Relaxed structures: Rb4SSe

In Rb4SSe, one Rb atom in 16 (10-fold site) was replaced by Sr, Cs or Ba. All runs used one cell of 24 atoms, in which the atoms and the lattice relaxed.

Rb4SSe (R-3m), relaxed in r2SCAN+D3(BJ)-ATM:
{"group": "R-3m", "cell": {"a": 5.554, "c": 27.218}, "sites": [["Rb", "6c", 0, 0, 0.1274], ["Rb", "6c", 0, 0, 0.3775], ["S", "3b", 0, 0, 0.5], ["Se", "3a", 0, 0, 0]]}

Sr substituting for Rb (10-fold site) in Rb4SSe (R-3m), 1 in 16, spin-polarized, relaxed in r2SCAN:
{"group": "R3m", "cell": {"a": 11.21, "c": 27.356}, "sites": [["Rb", "3a", 0, 0, 0.1232], ["Rb", "3a", 0, 0, 0.6315], ["Rb", "3a", 0, 0, 0.8745], ["Rb", "9b", 0.0018, 0.5009, 0.8766], ["Rb", "9b", 0.0096, 0.5048, 0.6256], ["Rb", "9b", 0.1674, 0.3347, 0.7087], ["Rb", "9b", 0.1742, 0.3484, 0.4558], ["S", "3a", 0, 0, 0.0004], ["S", "9b", 0.0419, 0.5209, 0.0023], ["Se", "3a", 0, 0, 0.4878], ["Se", "9b", 0.1691, 0.3383, 0.8346], ["Sr", "3a", 0, 0, 0.3716]]}

Sr substituting for Rb (10-fold site) in Rb4SSe (R-3m), 1 in 16, spin-polarized, relaxed in PBEsol:
{"group": "R3m", "cell": {"a": 11.11, "c": 27.008}, "sites": [["Rb", "3a", 0, 0, 0.1246], ["Rb", "3a", 0, 0, 0.3769], ["Rb", "3a", 0, 0, 0.623], ["Rb", "9b", 0.0048, 0.5024, 0.377], ["Rb", "9b", 0.0087, 0.5043, 0.1255], ["Rb", "9b", 0.1687, 0.3375, 0.2068], ["Rb", "9b", 0.1705, 0.341, 0.9579], ["S", "3a", 0, 0, 0.5008], ["S", "9b", 0.0412, 0.5206, 0.504], ["Se", "3a", 0, 0, 0.9893], ["Se", "9b", 0.1676, 0.3352, 0.333], ["Sr", "3a", 0, 0, 0.8727]]}

Sr substituting for Rb (10-fold site) in Rb4SSe (R-3m), 1 in 16, spin-polarized, relaxed in r2SCAN+D3(BJ)-ATM:
{"group": "R3m", "cell": {"a": 11.116, "c": 27.231}, "sites": [["Rb", "3a", 0, 0, 0.1254], ["Rb", "3a", 0, 0, 0.3674], ["Rb", "3a", 0, 0, 0.8768], ["Rb", "9b", 0.0001, 0.5, 0.1233], ["Rb", "9b", 0.0012, 0.5006, 0.6246], ["Rb", "9b", 0.0159, 0.508, 0.8776], ["Rb", "9b", 0.1717, 0.3433, 0.7079], ["S", "3a", 0, 0, 0.9996], ["S", "9b", 0.1866, 0.3731, 0.3312], ["Se", "3a", 0, 0, 0.5127], ["Se", "9b", 0.0053, 0.5027, 0.4985], ["Sr", "3a", 0, 0, 0.6285]]}

Cs substituting for Rb (10-fold site) in Rb4SSe (R-3m), 1 in 16, relaxed in r2SCAN:
{"group": "R3m", "cell": {"a": 11.225, "c": 27.48}, "sites": [["Cs", "3a", 0, 0, 0.8724], ["Rb", "3a", 0, 0, 0.1275], ["Rb", "3a", 0, 0, 0.3773], ["Rb", "3a", 0, 0, 0.6225], ["Rb", "9b", 0.0011, 0.5005, 0.1272], ["Rb", "9b", 0.0011, 0.5006, 0.8724], ["Rb", "9b", 0.1668, 0.3335, 0.9561], ["Rb", "9b", 0.167, 0.3339, 0.711], ["S", "3a", 0, 0, 0.4998], ["S", "9b", 0.1693, 0.3385, 0.8328], ["Se", "3a", 0, 0, 0.0019], ["Se", "9b", 0, 0.5, 0]]}

Cs substituting for Rb (10-fold site) in Rb4SSe (R-3m), 1 in 16, relaxed in PBEsol:
{"group": "R3m", "cell": {"a": 11.08, "c": 27.13}, "sites": [["Cs", "3a", 0, 0, 0.8724], ["Rb", "3a", 0, 0, 0.1274], ["Rb", "3a", 0, 0, 0.3772], ["Rb", "3a", 0, 0, 0.6225], ["Rb", "9b", 0.0011, 0.5005, 0.1272], ["Rb", "9b", 0.0011, 0.5005, 0.8725], ["Rb", "9b", 0.1667, 0.3335, 0.9561], ["Rb", "9b", 0.1669, 0.3339, 0.711], ["S", "3a", 0, 0, 0.4998], ["S", "9b", 0.169, 0.3379, 0.8329], ["Se", "3a", 0, 0, 0.0016], ["Se", "9b", 0.0001, 0.5, 0]]}

Cs substituting for Rb (10-fold site) in Rb4SSe (R-3m), 1 in 16, relaxed in r2SCAN+D3(BJ)-ATM:
{"group": "R3m", "cell": {"a": 11.148, "c": 27.298}, "sites": [["Cs", "3a", 0, 0, 0.8724], ["Rb", "3a", 0, 0, 0.1275], ["Rb", "3a", 0, 0, 0.3773], ["Rb", "3a", 0, 0, 0.6224], ["Rb", "9b", 0.0009, 0.5005, 0.1273], ["Rb", "9b", 0.001, 0.5005, 0.8724], ["Rb", "9b", 0.1667, 0.3334, 0.956], ["Rb", "9b", 0.1669, 0.3338, 0.711], ["S", "3a", 0, 0, 0.4998], ["S", "9b", 0.1693, 0.3385, 0.8328], ["Se", "3a", 0, 0, 0.0019], ["Se", "9b", 0, 0.5, 0]]}

Ba substituting for Rb (10-fold site) in Rb4SSe (R-3m), 1 in 16, spin-polarized, relaxed in r2SCAN:
{"group": "R3m", "cell": {"a": 11.235, "c": 27.485}, "sites": [["Ba", "3a", 0, 0, 0.3718], ["Rb", "3a", 0, 0, 0.123], ["Rb", "3a", 0, 0, 0.6322], ["Rb", "3a", 0, 0, 0.8741], ["Rb", "9b", 0.0006, 0.5003, 0.8767], ["Rb", "9b", 0.001, 0.5005, 0.3752], ["Rb", "9b", 0.0112, 0.5056, 0.6252], ["Rb", "9b", 0.1755, 0.351, 0.4563], ["S", "3a", 0, 0, 0.0002], ["S", "9b", 0.0301, 0.5151, 0.0009], ["Se", "3a", 0, 0, 0.4914], ["Se", "9b", 0.1694, 0.3388, 0.8349]]}

Ba substituting for Rb (10-fold site) in Rb4SSe (R-3m), 1 in 16, spin-polarized, relaxed in PBEsol:
{"group": "R3m", "cell": {"a": 11.125, "c": 27.154}, "sites": [["Ba", "3a", 0, 0, 0.3725], ["Rb", "3a", 0, 0, 0.1229], ["Rb", "3a", 0, 0, 0.6265], ["Rb", "3a", 0, 0, 0.8767], ["Rb", "9b", 0.0025, 0.5012, 0.8771], ["Rb", "9b", 0.0108, 0.5054, 0.6248], ["Rb", "9b", 0.1682, 0.3365, 0.7068], ["Rb", "9b", 0.1714, 0.3429, 0.4583], ["S", "3a", 0, 0, 0.0007], ["S", "9b", 0.0293, 0.5147, 0.0029], ["Se", "3a", 0, 0, 0.4921], ["Se", "9b", 0.1677, 0.3354, 0.8331]]}

Ba substituting for Rb (10-fold site) in Rb4SSe (R-3m), 1 in 16, spin-polarized, relaxed in r2SCAN+D3(BJ)-ATM:
{"group": "R3m", "cell": {"a": 11.15, "c": 27.315}, "sites": [["Ba", "3a", 0, 0, 0.8718], ["Rb", "3a", 0, 0, 0.1321], ["Rb", "3a", 0, 0, 0.3742], ["Rb", "3a", 0, 0, 0.6228], ["Rb", "9b", 0.0016, 0.5008, 0.8751], ["Rb", "9b", 0.0113, 0.5057, 0.1252], ["Rb", "9b", 0.1668, 0.3336, 0.71], ["Rb", "9b", 0.1756, 0.3512, 0.9563], ["S", "3a", 0, 0, 0.5001], ["S", "9b", 0.0286, 0.5143, 0.5009], ["Se", "3a", 0, 0, 0.9916], ["Se", "9b", 0.1696, 0.3391, 0.3349]]}
